Relaxed structures: ZnTe

In ZnTe, a fraction x of the Zn atoms was replaced by Pb. Every composition used one cell of 8 atoms with 4 of these sites, and the atoms and the lattice relaxed.

ZnTe (F-43m), relaxed in BLYP (VASP):
{"group": "F-43m", "cell": {"a": 6.323}, "sites": [["Te", "4c", 0.25, 0.25, 0.25], ["Zn", "4a", 0, 0, 0]]}

ZnTe (F-43m), relaxed in TPSS (VASP):
{"group": "F-43m", "cell": {"a": 6.117}, "sites": [["Te", "4c", 0.25, 0.25, 0.25], ["Zn", "4a", 0, 0, 0]]}

Zn3PbTe4 (P-43m), relaxed in r2SCAN (our DFT code):
{"group": "P-43m", "cell": {"a": 6.417}, "sites": [["Pb", "1a", 0, 0, 0], ["Te", "4e", 0.2747, 0.2747, 0.2747], ["Zn", "3c", 0, 0.5, 0.5]]}

Zn3PbTe4 (P-43m), relaxed in TPSS (VASP):
{"group": "P-43m", "cell": {"a": 6.432}, "sites": [["Pb", "1a", 0, 0, 0], ["Te", "4e", 0.2752, 0.2752, 0.2752], ["Zn", "3c", 0, 0.5, 0.5]]}

Zn3PbTe4 (P-43m), relaxed in TM (VASP):
{"group": "P-43m", "cell": {"a": 6.36}, "sites": [["Pb", "1a", 0, 0, 0], ["Te", "4e", 0.2759, 0.2759, 0.2759], ["Zn", "3c", 0, 0.5, 0.5]]}

ZnPbTe2 (P-4m2), relaxed in r2SCAN (our DFT code):
{"group": "P-4m2", "cell": {"a": 4.534, "c": 7.21}, "sites": [["Pb", "1a", 0, 0, 0], ["Te", "2g", 0, 0.5, 0.6992], ["Zn", "1c", 0.5, 0.5, 0.5]]}

ZnPbTe2 (P-4m2), relaxed in BLYP (VASP):
{"group": "P-4m2", "cell": {"a": 4.752, "c": 7.267}, "sites": [["Pb", "1a", 0, 0, 0], ["Te", "2g", 0, 0.5, 0.7019], ["Zn", "1c", 0.5, 0.5, 0.5]]}

ZnPbTe2 (P-4m2), relaxed in TPSS (VASP):
{"group": "P-4m2", "cell": {"a": 4.563, "c": 7.207}, "sites": [["Pb", "1a", 0, 0, 0], ["Te", "2g", 0, 0.5, 0.6991], ["Zn", "1c", 0.5, 0.5, 0.5]]}

ZnPbTe2 (P-4m2), relaxed in TM (VASP):
{"group": "P-4m2", "cell": {"a": 4.458, "c": 7.245}, "sites": [["Pb", "1a", 0, 0, 0], ["Te", "2g", 0, 0.5, 0.6982], ["Zn", "1c", 0.5, 0.5, 0.5]]}

ZnPbTe2 (P-4m2), relaxed in HSE06 (VASP):
{"group": "P-4m2", "cell": {"a": 4.575, "c": 7.155}, "sites": [["Pb", "1a", 0, 0, 0], ["Te", "2g", 0, 0.5, 0.7006], ["Zn", "1c", 0.5, 0.5, 0.5]]}

ZnPbTe2 (P-4m2), relaxed in LDA (CP2K):
{"group": "P-4m2", "cell": {"a": 4.437, "c": 7.073}, "sites": [["Pb", "1a", 0, 0, 0], ["Te", "2g", 0, 0.5, 0.7011], ["Zn", "1c", 0.5, 0.5, 0.5]]}

ZnPb3Te4 (P-43m), unstable to distortion according to a learned potential, relaxed in TPSS (VASP):
{"group": "P-43m", "cell": {"a": 7.021}, "sites": [["Pb", "3d", 0, 0, 0.5], ["Te", "4e", 0.2776, 0.2776, 0.7224], ["Zn", "1b", 0.5, 0.5, 0.5]]}

ZnPb3Te4 (P-43m), unstable to distortion according to a learned potential, relaxed in TM (VASP):
{"group": "P-43m", "cell": {"a": 6.924}, "sites": [["Pb", "3d", 0, 0, 0.5], ["Te", "4e", 0.2788, 0.2788, 0.7212], ["Zn", "1b", 0.5, 0.5, 0.5]]}

ZnPb3Te4 (P-43m), unstable to distortion according to a learned potential, relaxed in HSE06 (VASP):
{"group": "P-43m", "cell": {"a": 6.992}, "sites": [["Pb", "3d", 0, 0, 0.5], ["Te", "4e", 0.2766, 0.2766, 0.7234], ["Zn", "1b", 0.5, 0.5, 0.5]]}

PbTe (F-43m), relaxed in r2SCAN (our DFT code):
{"group": "F-43m", "cell": {"a": 7.284}, "sites": [["Pb", "4a", 0, 0, 0], ["Te", "4c", 0.25, 0.25, 0.25]]}

PbTe (F-43m), relaxed in BLYP (VASP):
{"group": "F-43m", "cell": {"a": 7.489}, "sites": [["Pb", "4a", 0, 0, 0], ["Te", "4c", 0.25, 0.25, 0.25]]}

PbTe (F-43m), relaxed in TPSS (VASP):
{"group": "F-43m", "cell": {"a": 7.343}, "sites": [["Pb", "4a", 0, 0, 0], ["Te", "4c", 0.25, 0.25, 0.25]]}

PbTe (F-43m), relaxed in TM (VASP):
{"group": "F-43m", "cell": {"a": 7.23}, "sites": [["Pb", "4a", 0, 0, 0], ["Te", "4c", 0.25, 0.25, 0.25]]}

PbTe (F-43m), relaxed in HSE06 (VASP):
{"group": "F-43m", "cell": {"a": 7.287}, "sites": [["Pb", "4a", 0, 0, 0], ["Te", "4c", 0.25, 0.25, 0.25]]}

PbTe (F-43m), relaxed in LDA (CP2K):
{"group": "F-43m", "cell": {"a": 7.093}, "sites": [["Pb", "4a", 0, 0, 0], ["Te", "4c", 0.25, 0.25, 0.25]]}
